Relaxed structures: Zr2GeSiO8

One point defect at a time was put into Zr2GeSiO8: O vacancy (site 3 of 4); Zr vacancy (site 2 of 2). The perfect cell has 24 atoms. Its lattice was held, and the atoms relaxed.

A neutral O vacancy (site 3 of 4) in Zr2GeSiO8 (Cmm2), 24-atom cell, relaxed in PBE (VASP):
23
Lattice="6.5071 0 0 0 -6.5575 0 -3.2536 3.2788 -6.1381" pbc="T T T"
Si 3.254 3.189 -6.105
O 3.254 -1.389 -6.029
O 3.254 1.37 -6.02
O -1.981 -3.263 -4.818
O 1.981 -3.263 -4.818
O -1.27 -0.078 -4.742
O 1.27 -0.078 -4.742
Ge 3.254 -0.054 -4.594
Ge 0 -2.574 -4.441
Zr 3.254 -3.371 -3.18
O 3.254 -1.278 -3.168
O 3.254 1.139 -3.176
O 0 -4.371 -3.125
Zr 0 0.246 -3.131
O 2.048 -3.322 -1.411
O 4.459 -3.322 -1.411
Zr 0 -3.354 -1.343
Zr 3.254 -0.169 -1.349
O 1.16 -0.048 -1.35
O 5.348 -0.048 -1.35
Si 3.254 -3.287 -0.069
O 3.254 -5.085 -0.039
O 3.254 -1.587 -0.033
